Relaxed structures: Ga5P4As

The amount of Si in Ga5P4As was varied, by putting it in place of one Ga atom (next to 4 P) in cells of 20 and 10 atoms. In each cell the atoms and the lattice relaxed.

Ga5P4As (Imm2), relaxed in PBEsol (GPAW):
{"group": "Imm2", "cell": {"a": 3.91, "b": 19.535, "c": 5.52}, "sites": [["As", "2a", 0, 0, 0.2496], ["Ga", "2b", 0, 0.5, 0.0126], ["Ga", "4d", 0, 0.1032, 0.9967], ["Ga", "4d", 0, 0.3001, 0.9969], ["P", "4d", 0, 0.2014, 0.2498], ["P", "4d", 0, 0.3986, 0.2505]]}

Ga5P4As (Imm2), relaxed in r2SCAN (GPAW):
{"group": "Imm2", "cell": {"a": 3.904, "b": 19.51, "c": 5.514}, "sites": [["As", "2a", 0, 0, 0.2498], ["Ga", "2b", 0, 0.5, 0.0121], ["Ga", "4d", 0, 0.103, 0.9968], ["Ga", "4d", 0, 0.3001, 0.9971], ["P", "4d", 0, 0.2013, 0.2497], ["P", "4d", 0, 0.3986, 0.2504]]}

Si substituting for Ga (next to 4 P) in Ga5P4As (Imm2), 10% Si, relaxed in PBE (VASP):
20
Lattice="3.9625 0.0002 -5.4481 4.0068 -0.0003 5.4796 -2.0034 -9.8017 -2.7394" pbc="T T T"
Ga 3.963 -5.886 -5.427
Ga 3.964 -2.03 -5.414
P 1.919 -5.849 -4.171
Ga 1.957 -7.749 -2.704
Ga 1.956 -3.935 -2.705
P -0.01 -7.81 -1.372
P -0.01 -3.953 -1.366
P 3.975 -7.713 -1.346
P 3.976 -4.043 -1.339
As 3.986 -0.019 -1.33
Ga 3.992 -9.763 -0.029
Si 3.99 -5.88 0.05
Ga 3.993 -2.071 0.072
P 2.045 -5.851 1.286
As 1.981 -9.789 1.385
P 1.984 -2.009 1.38
P 5.987 -1.975 1.406
Ga 2.005 -0.007 2.669
Ga 2.038 -7.739 2.761
Ga 2.039 -3.949 2.761

Si substituting for Ga (next to 4 P) in Ga5P4As (Imm2), 10% Si, relaxed in PBEsol (GPAW):
20
Lattice="3.9789 -0.0002 -5.4134 3.9922 0.0001 5.422 -1.996 -9.6978 -2.7113" pbc="T T T"
Ga 3.978 -5.823 -5.384
Ga 3.976 -2.002 -5.378
P 1.929 -5.789 -4.152
Ga 1.962 -7.674 -2.681
Ga 1.961 -3.895 -2.681
P -0.005 -7.731 -1.367
P 3.986 -7.628 -1.353
P -0.005 -3.909 -1.363
P 3.986 -4.001 -1.348
As 3.994 -0.02 -1.334
Ga 3.99 -9.649 -0.028
Si 3.991 -5.815 0.048
Ga 3.99 -2.051 0.064
P 2.052 -5.792 1.259
As 1.981 -9.682 1.361
P 1.982 -1.988 1.355
P 5.988 -1.948 1.372
Ga 2.027 -7.661 2.736
Ga 2.027 -3.913 2.736
Ga 1.993 -0.007 2.653

Si substituting for Ga (next to 4 P) in Ga5P4As (Imm2), 10% Si, relaxed in r2SCAN (GPAW):
20
Lattice="3.963 -0.0007 -5.4153 3.9786 -0.0006 5.4258 -1.9877 -9.6897 -2.713" pbc="T T T"
Ga 3.962 -5.817 -5.387
Ga 3.96 -1.999 -5.385
P 1.926 -5.787 -4.148
Ga 1.957 -7.673 -2.685
Ga 1.955 -3.892 -2.687
P -0.005 -7.724 -1.367
P -0.005 -3.904 -1.364
P 3.972 -7.629 -1.348
P 3.971 -3.994 -1.342
As 3.977 -0.019 -1.335
Ga 3.978 -9.649 -0.029
Si 3.979 -5.812 0.053
Ga 3.976 -2.04 0.061
P 2.041 -5.79 1.266
As 1.976 -9.677 1.361
P 1.975 -1.983 1.358
P 5.966 -1.948 1.373
Ga 2.021 -7.662 2.734
Ga 2.02 -3.907 2.734
Ga 1.986 -0.005 2.655

Si substituting for Ga (next to 4 P) in Ga5P4As (Imm2), 20% Si, relaxed in PBE (VASP):
10
Lattice="-4.1425 0 0 0 0.0007 -5.2507 2.0713 -9.6479 -2.6241" pbc="T T T"
P 0 -7.575 -6.579
Ga 0 -9.602 -5.28
Si 0 -5.787 -5.154
Ga 0 -2.052 -5.172
P -2.071 -5.758 -4.154
P -2.071 -1.965 -3.929
Ga -2.071 -7.568 -2.586
Ga -2.071 -3.932 -2.587
P 0 -3.999 -1.325
As 0 0.001 -1.296

Si substituting for Ga (next to 4 P) in Ga5P4As (Imm2), 20% Si, relaxed in PBEsol (GPAW):
10
Lattice="-4.1332 0 0 0 0.0012 -5.1846 2.0666 -9.5901 -2.5903" pbc="T T T"
P 0 -7.527 -6.5
Ga 0 -9.54 -5.201
Si 0 -5.752 -5.083
Ga 0 -2.036 -5.104
P -2.067 -5.724 -4.112
P -2.067 -1.951 -3.882
Ga -2.067 -7.525 -2.551
Ga -2.067 -3.913 -2.549
P 0 -3.978 -1.314
As 0 0.001 -1.28

Si substituting for Ga (next to 4 P) in Ga5P4As (Imm2), 20% Si, relaxed in r2SCAN (GPAW):
10
Lattice="-4.1208 0 0 0 0.0003 -5.1959 2.0604 -9.5946 -2.5975" pbc="T T T"
P 0 -7.536 -6.51
Ga 0 -9.549 -5.216
Si 0 -5.755 -5.091
Ga 0 -2.028 -5.123
P -2.06 -5.731 -4.113
As -2.06 -9.592 -3.883
P -2.06 -1.951 -3.891
Ga -2.06 -7.537 -2.564
Ga -2.06 -3.913 -2.564
P 0 -3.973 -1.31
